Relaxed structures: BaCaNb2O6

Biaxial strain was applied to BaCaNb2O6 in the (001) plane. Positive strain is tensile. The atoms and the rest of the lattice relaxed, so that the only stress is the imposed one.

BaCaNb2O6 (P4/mmm), -1% biaxial strain in the (001) plane, relaxed in PBEsol (Quantum ESPRESSO):
{"group": "P4/mmm", "cell": {"a": 3.992, "c": 8.107}, "sites": [["Ba", "1a", 0, 0, 0], ["Ca", "1b", 0, 0, 0.5], ["Nb", "2h", 0.5, 0.5, 0.2561], ["O", "1c", 0.5, 0.5, 0], ["O", "1d", 0.5, 0.5, 0.5], ["O", "4i", 0, 0.5, 0.2608]]}

BaCaNb2O6 (P4/mmm), -2% biaxial strain in the (001) plane, relaxed in PBEsol (Quantum ESPRESSO):
{"group": "P4/mmm", "cell": {"a": 3.952, "c": 8.158}, "sites": [["Ba", "1a", 0, 0, 0], ["Ca", "1b", 0, 0, 0.5], ["Nb", "2h", 0.5, 0.5, 0.2563], ["O", "1c", 0.5, 0.5, 0], ["O", "1d", 0.5, 0.5, 0.5], ["O", "4i", 0, 0.5, 0.2608]]}

BaCaNb2O6 (P4/mmm), -3% biaxial strain in the (001) plane, relaxed in PBEsol (Quantum ESPRESSO):
{"group": "P4/mmm", "cell": {"a": 3.911, "c": 8.207}, "sites": [["Ba", "1a", 0, 0, 0], ["Ca", "1b", 0, 0, 0.5], ["Nb", "2h", 0.5, 0.5, 0.2565], ["O", "1c", 0.5, 0.5, 0], ["O", "1d", 0.5, 0.5, 0.5], ["O", "4i", 0, 0.5, 0.2608]]}

BaCaNb2O6 (P4/mmm), -3% biaxial strain in the (001) plane, other dimensions held, relaxed in PBEsol (Quantum ESPRESSO):
{"group": "P4/mmm", "cell": {"a": 3.911, "c": 8.053}, "sites": [["Ba", "1a", 0, 0, 0], ["Ca", "1b", 0, 0, 0.5], ["Nb", "2h", 0.5, 0.5, 0.2558], ["O", "1c", 0.5, 0.5, 0], ["O", "1d", 0.5, 0.5, 0.5], ["O", "4i", 0, 0.5, 0.261]]}
